Relaxed structures: Pd

One point defect at a time was put into pure Pd: Pd vacancy; Pd interstitial; O interstitial. The perfect cell has 27 atoms. Its lattice was held, and the atoms relaxed.

A neutral Pd interstitial in Pd (Fm-3m), 27-atom cell, relaxed in PBE (Quantum ESPRESSO):
{"group": "Fm-3m", "cell": {"a": 11.837}, "sites": [["Pd", "4a", 0, 0, 0], ["Pd", "4b", 0, 0, 0.5], ["Pd", "24e", 0, 0, 0.3016], ["Pd", "32f", 0.1657, 0.1657, 0.3343], ["Pd", "48h", 0, 0.1679, 0.1679]]}
